Relaxed structures: MgSe

In MgSe, a fraction x of the Se atoms was replaced by Te. Every composition used one cell of 12 atoms with 6 of these sites, and the atoms and the lattice relaxed.

MgSe (Fm-3m), relaxed in HSE06 (our DFT code):
{"group": "Fm-3m", "cell": {"a": 5.465}, "sites": [["Mg", "4a", 0, 0, 0], ["Se", "4b", 0, 0, 0.5]]}

MgSe (Fm-3m), relaxed in MS-B86bl (VASP):
{"group": "Fm-3m", "cell": {"a": 5.51}, "sites": [["Mg", "4a", 0, 0, 0], ["Se", "4b", 0, 0, 0.5]]}

MgSe (Fm-3m), relaxed in HSE12 (our DFT code):
{"group": "Fm-3m", "cell": {"a": 5.46}, "sites": [["Mg", "4a", 0, 0, 0], ["Se", "4b", 0, 0, 0.5]]}

MgSe (Fm-3m), relaxed in vdW-DF-cx (SIESTA):
{"group": "Fm-3m", "cell": {"a": 5.513}, "sites": [["Mg", "4a", 0, 0, 0], ["Se", "4b", 0, 0, 0.5]]}

Mg6TeSe5 (C2/m), relaxed in PBEsol (our DFT code):
{"group": "C2/m", "cell": {"a": 6.778, "b": 11.738, "c": 6.771, "beta": 109.48}, "sites": [["Mg", "4i", 0.2366, 0.5, 0.7549], ["Mg", "8j", 0.2408, 0.3259, 0.245], ["Se", "2b", 0, 0.5, 0], ["Se", "4g", 0, 0.1655, 0], ["Se", "4h", 0, 0.3337, 0.5], ["Te", "2c", 0, 0, 0.5]]}

Mg6TeSe5 (C2/m), relaxed in r2SCAN (our DFT code):
{"group": "C2/m", "cell": {"a": 6.81, "b": 11.796, "c": 6.802, "beta": 109.47}, "sites": [["Mg", "4i", 0.2369, 0, 0.2555], ["Mg", "8j", 0.241, 0.174, 0.7455], ["Se", "2c", 0, 0, 0.5], ["Se", "4g", 0, 0.1662, 0], ["Se", "4h", 0, 0.3336, 0.5], ["Te", "2b", 0, 0.5, 0]]}

Mg6TeSe5 (C2/m), relaxed in LAK (VASP):
{"group": "C2/m", "cell": {"a": 6.847, "b": 11.864, "c": 6.839, "beta": 109.46}, "sites": [["Mg", "4i", 0.2356, 0, 0.2556], ["Mg", "8j", 0.2403, 0.1746, 0.7455], ["Se", "2c", 0, 0, 0.5], ["Se", "4g", 0, 0.166, 0], ["Se", "4h", 0, 0.3329, 0.5], ["Te", "2b", 0, 0.5, 0]]}

Mg6TeSe5 (C2/m), relaxed in HSE12 (our DFT code):
{"group": "C2/m", "cell": {"a": 6.793, "b": 11.766, "c": 6.785, "beta": 109.47}, "sites": [["Mg", "4i", 0.2367, 0, 0.2554], ["Mg", "8j", 0.2409, 0.1741, 0.7454], ["Se", "2c", 0, 0, 0.5], ["Se", "4g", 0, 0.1662, 0], ["Se", "4h", 0, 0.3337, 0.5], ["Te", "2b", 0, 0.5, 0]]}

Mg3Te2Se (Immm), relaxed in HSE06 (our DFT code):
{"group": "Immm", "cell": {"a": 4.077, "b": 5.788, "c": 12.295}, "sites": [["Mg", "2c", 0, 0, 0.5], ["Mg", "4i", 0, 0, 0.1509], ["Se", "2b", 0, 0.5, 0.5], ["Te", "4j", 0, 0.5, 0.1685]]}

Mg3Te2Se (Immm), relaxed in LAK (VASP):
{"group": "Immm", "cell": {"a": 4.119, "b": 5.852, "c": 12.436}, "sites": [["Mg", "2a", 0, 0, 0], ["Mg", "4i", 0, 0, 0.3505], ["Se", "2d", 0, 0.5, 0], ["Te", "4j", 0, 0.5, 0.3323]]}

Mg3Te2Se (Immm), relaxed in MS-B86bl (VASP):
{"group": "Immm", "cell": {"a": 4.107, "b": 5.836, "c": 12.39}, "sites": [["Mg", "2c", 0, 0, 0.5], ["Mg", "4i", 0, 0, 0.1508], ["Se", "2b", 0, 0.5, 0.5], ["Te", "4j", 0, 0.5, 0.1686]]}

Mg3Te2Se (Immm), relaxed in HSE12 (our DFT code):
{"group": "Immm", "cell": {"a": 4.074, "b": 5.784, "c": 12.287}, "sites": [["Mg", "2c", 0, 0, 0.5], ["Mg", "4i", 0, 0, 0.1509], ["Se", "2b", 0, 0.5, 0.5], ["Te", "4j", 0, 0.5, 0.1684]]}

Mg3Te2Se (Immm), relaxed in vdW-DF-cx (SIESTA):
{"group": "Immm", "cell": {"a": 4.113, "b": 5.83, "c": 12.376}, "sites": [["Mg", "2c", 0, 0, 0.5], ["Mg", "4i", 0, 0, 0.1519], ["Se", "2b", 0, 0.5, 0.5], ["Te", "4j", 0, 0.5, 0.169]]}

Mg6Te5Se (C2/m), relaxed in HSE12 (our DFT code):
{"group": "C2/m", "cell": {"a": 7.171, "b": 12.421, "c": 7.163, "beta": 109.46}, "sites": [["Mg", "4i", 0.2354, 0.5, 0.2552], ["Mg", "8j", 0.2394, 0.3414, 0.7431], ["Se", "2d", 0, 0.5, 0.5], ["Te", "2a", 0, 0, 0], ["Te", "4g", 0, 0.3323, 0], ["Te", "4h", 0, 0.1672, 0.5]]}

MgTe (Fm-3m), relaxed in LAK (VASP):
{"group": "Fm-3m", "cell": {"a": 6.006}, "sites": [["Mg", "4a", 0, 0, 0], ["Te", "4b", 0, 0, 0.5]]}

MgTe (Fm-3m), relaxed in MS-B86bl (VASP):
{"group": "Fm-3m", "cell": {"a": 5.976}, "sites": [["Mg", "4a", 0, 0, 0], ["Te", "4b", 0, 0, 0.5]]}

MgTe (Fm-3m), relaxed in HSE12 (our DFT code):
{"group": "Fm-3m", "cell": {"a": 5.926}, "sites": [["Mg", "4a", 0, 0, 0], ["Te", "4b", 0, 0, 0.5]]}

MgTe (Fm-3m), relaxed in vdW-DF-cx (SIESTA):
{"group": "Fm-3m", "cell": {"a": 5.971}, "sites": [["Mg", "4a", 0, 0, 0], ["Te", "4b", 0, 0, 0.5]]}
